W2Co5Mo (Cmmm)

W2Co5Mo was modelled from WMo3 (P2/m; itself made from Mo by substitution) by replacing 83.3% of the Mo by Co in an ordered pattern.

PBEsol: plane-wave DFT (VASP), gave the structure
MACE-MPA-0: machine-learned potential, relaxed for itself

Computing times, on virtual CPUs of a shared server
Method | k-points | One run
PBEsol (VASP) | 8×8×7 | 3 min on 4 CPUs
MACE-MPA-0 | n/a | under 1 s on 1 CPU
One run is the wall time to compute the 8-atom cell from scratch, at fixed geometry with those k-points, plus any analysis of its bands, orbitals and charges, which differs between methods.

The cell's proportions changed by 44% as it relaxed. The density of states is a broadened average over interpolated bands, and can be 20% or more from the value at the Fermi level itself. The spins were started parallel, and another order may lie lower.

The crystal is orthorhombic (Cmmm). Its primitive cell in POSCAR format:
W2Co5Mo
1.0
2.5581 -3.586 0.4397
2.5581 3.586 0.4397
-0.8749 0 5.0906
Co Mo W
5 1 2
Direct
0 0.5 0.2577
0.5 0 0.2577
0 0 0.5
0.5 0 0.7423
0 0.5 0.7423
0.5 0.5 0.5
0 0 0
0.5 0.5 0

Property | Method and value
Formation energy (eV/atom) | PBEsol gives 0.030, MACE-MPA-0 gives 0.067
Spin moment per atom (μB) | PBEsol gives 0.19
Volume per atom (Å³) | PBEsol gives 12.02, MACE-MPA-0 gives 12.34
Bulk modulus (GPa) | MACE-MPA-0 gives 240
Density of states within 0.4 eV of E_F (states/eV per atom) | PBEsol gives 0.98

It has no band gap in PBEsol, and the states at the Fermi level are mainly Co d. The force field EAM has no result, as it relaxes the crystal to another structure.

At 0 K, MACE-MPA-0 finds no imaginary vibration in a supercell of 64 atoms. In PBEsol it is unstable against its elements.